Fe8MnNi (P3m1)

This crystal was built from Fe8CoNi (P3m1; itself made from Fe by substitution) by replacing Co by Mn.

How was it computed?
VASP relaxed the cell in r2SCAN, with PBE PAW potentials (Mn_pv, Fe, Ni), a 500 eV cutoff, Gaussian smearing of 0.1 eV. A copy was also relaxed with PBEsol (VASP).

Computing times, on virtual CPUs of a shared Intel Xeon server
Method | k-points | One run
r2SCAN (VASP) | 16×16×2 | not given
r2SCAN (GPAW) | 16×16×2 | 45 min on 8 CPUs
PBEsol (VASP) | 16×16×2 | not given
One run is the wall time to compute the 10-atom cell from scratch, at fixed geometry with those k-points, plus any analysis of its bands, orbitals and charges, which differs between methods.

r2SCAN tends to overstate a metal's moments. The formation energy's elemental references include antiferromagnetic fcc Mn. The spins were started parallel, and another order may lie lower.

What does the calculation predict?
Property | Method and value
Formation energy (eV/atom) | r2SCAN gives 0.146, PBEsol gives −0.010
Spin moment per atom (μB) | r2SCAN gives 2.70, PBEsol gives 0.08
Volume per atom (Å³) | r2SCAN gives 12.27, PBEsol gives 9.92

It has no band gap in r2SCAN, and the states at the Fermi level are mainly Fe d.

What is known of its stability?
At 0 K, the machine-learned potential PET-OMat-S finds no imaginary vibration at the zone centre. In r2SCAN it is unstable against its elements.

Where are the atoms?
data_Fe8MnNi
_symmetry_space_group_name_H-M 'P3m1'
_symmetry_Int_Tables_number 156
_cell_length_a 2.563
_cell_length_b 2.563
_cell_length_c 21.572
_cell_angle_alpha 90
_cell_angle_beta 90
_cell_angle_gamma 120
loop_
_atom_site_label
_atom_site_fract_x
_atom_site_fract_y
_atom_site_fract_z
Fe1 0.3333 0.6667 0.0463
Fe2 0.6667 0.3333 0.1479
Fe3 0.3333 0.6667 0.2495
Fe4 0.6667 0.3333 0.3508
Fe5 0.3333 0.6667 0.4519
Fe6 0.6667 0.3333 0.553
Fe7 0.3333 0.6667 0.6539
Fe8 0.6667 0.3333 0.7543
Mn1 0.6667 0.3333 0.9441
Ni1 0.3333 0.6667 0.8483